Relaxed structures: Ag3In

In Ag3In, every In atom was replaced by Sn, Au or Bi. Each began in the structure of Ag3In, and the atoms and the lattice relaxed within its symmetry.

Ag3Sn (Pm-3m), relaxed in LDA (VASP):
{"group": "Pm-3m", "cell": {"a": 4.126}, "sites": [["Ag", "3c", 0, 0.5, 0.5], ["Sn", "1a", 0, 0, 0]]}

Ag3Sn (Pm-3m), relaxed in PBE (CP2K):
{"group": "Pm-3m", "cell": {"a": 4.281}, "sites": [["Ag", "3c", 0, 0.5, 0.5], ["Sn", "1a", 0, 0, 0]]}

Ag3Au (Pm-3m), relaxed in LDA (VASP):
{"group": "Pm-3m", "cell": {"a": 4.013}, "sites": [["Ag", "3c", 0, 0.5, 0.5], ["Au", "1a", 0, 0, 0]]}

Ag3Bi (Pm-3m), relaxed in LDA (VASP):
{"group": "Pm-3m", "cell": {"a": 4.237}, "sites": [["Ag", "3c", 0, 0.5, 0.5], ["Bi", "1a", 0, 0, 0]]}

Ag3Bi (Pm-3m), relaxed in r2SCAN (VASP):
{"group": "Pm-3m", "cell": {"a": 4.34}, "sites": [["Ag", "3c", 0, 0.5, 0.5], ["Bi", "1a", 0, 0, 0]]}

Ag3Au (Pm-3m), held on the lattice of Ag3In, relaxed in LDA (VASP):
{"group": "Pm-3m", "cell": {"a": 4.09}, "sites": [["Ag", "3c", 0, 0.5, 0.5], ["Au", "1a", 0, 0, 0]]}
